Relaxed structures: CsSO2F

Biaxial strain was applied to CsSO2F in the (001) plane. Positive strain is tensile. Indices refer to the conventional cell of the ordered crystal (Pnma). The atoms and the rest of the lattice relaxed, so that the only stress is the imposed one.

CsSO2F (Pnma), -1% biaxial strain in the (001) plane, relaxed in PBEsol (Quantum ESPRESSO):
{"group": "Pnma", "cell": {"a": 8.778, "b": 6.256, "c": 7.893}, "sites": [["Cs", "4c", 0.1811, 0.75, 0.6194], ["F", "4c", 0.198, 0.75, 0.0245], ["O", "8d", 0.0706, 0.5551, 0.2571], ["S", "4c", 0.0383, 0.75, 0.1578]]}

CsSO2F (Pnma), -2% biaxial strain in the (001) plane, relaxed in PBEsol (Quantum ESPRESSO):
{"group": "Pnma", "cell": {"a": 8.689, "b": 6.192, "c": 7.959}, "sites": [["Cs", "4c", 0.1789, 0.75, 0.6154], ["F", "4c", 0.1998, 0.75, 0.0231], ["O", "8d", 0.0718, 0.5532, 0.2543], ["S", "4c", 0.0389, 0.75, 0.1557]]}

CsSO2F (Pnma), -3% biaxial strain in the (001) plane, relaxed in PBEsol (Quantum ESPRESSO):
{"group": "Pnma", "cell": {"a": 8.6, "b": 6.129, "c": 8.033}, "sites": [["Cs", "4c", 0.176, 0.75, 0.6105], ["F", "4c", 0.2028, 0.75, 0.0216], ["O", "8d", 0.073, 0.5514, 0.2506], ["S", "4c", 0.04, 0.75, 0.1527]]}

CsSO2F (Pnma), -3% biaxial strain in the (001) plane, other dimensions held, relaxed in PBEsol (Quantum ESPRESSO):
{"group": "Pnma", "cell": {"a": 8.6, "b": 6.129, "c": 7.834}, "sites": [["Cs", "4c", 0.1752, 0.75, 0.6108], ["F", "4c", 0.2068, 0.75, 0.0167], ["O", "8d", 0.0717, 0.5514, 0.2475], ["S", "4c", 0.0407, 0.75, 0.1464]]}
